Relaxed structures: GeSiO4

In GeSiO4, every Ge atom was replaced by C, Sn or Hf. Each began in the structure of GeSiO4, and the atoms and the lattice relaxed within its symmetry.

GeSiO4 (P-3m1), unstable to distortion according to a learned potential, relaxed in r2SCAN (VASP):
{"group": "P-3m1", "cell": {"a": 5.416, "c": 8.977}, "sites": [["Ge", "2d", "1/3", "2/3", 0.0753], ["O", "2d", "1/3", "2/3", 0.2675], ["O", "3e", 0, 0.5, 0], ["O", "3f", 0, 0.5, 0.5], ["Si", "2d", "1/3", "2/3", 0.4464]]}

CSiO4 (P-3m1), unstable to distortion according to a learned potential, relaxed in PBE (VASP):
{"group": "P-3m1", "cell": {"a": 4.899, "c": 8.072}, "sites": [["C", "2d", "1/3", "2/3", 0.0547], ["O", "2d", "1/3", "2/3", 0.2195], ["O", "3e", 0, 0.5, 0], ["O", "3f", 0, 0.5, 0.5], ["Si", "2d", "1/3", "2/3", 0.4183]]}

SnSiO4 (P-3m1), unstable to distortion according to a learned potential, relaxed in r2SCAN (VASP):
{"group": "P-3m1", "cell": {"a": 5.534, "c": 9.82}, "sites": [["O", "2d", "1/3", "2/3", 0.2896], ["O", "3e", 0, 0.5, 0], ["O", "3f", 0, 0.5, 0.5], ["Si", "2d", "1/3", "2/3", 0.4532], ["Sn", "2d", "1/3", "2/3", 0.0957]]}

HfSiO4 (P-3m1), unstable to distortion according to a learned potential, relaxed in PBE (VASP):
{"group": "P-3m1", "cell": {"a": 5.552, "c": 10.188}, "sites": [["Hf", "2d", "1/3", "2/3", 0.0986], ["O", "2d", "1/3", "2/3", 0.2932], ["O", "3e", 0, 0.5, 0], ["O", "3f", 0, 0.5, 0.5], ["Si", "2d", "1/3", "2/3", 0.4528]]}

HfSiO4 (P-3m1), held on the lattice of GeSiO4, relaxed in PBE (VASP):
{"group": "P-3m1", "cell": {"a": 5.438, "c": 8.989}, "sites": [["Hf", "2d", "1/3", "2/3", 0.0983], ["O", "2d", "1/3", "2/3", 0.2997], ["O", "3e", 0, 0.5, 0], ["O", "3f", 0, 0.5, 0.5], ["Si", "2d", "1/3", "2/3", 0.4697]]}
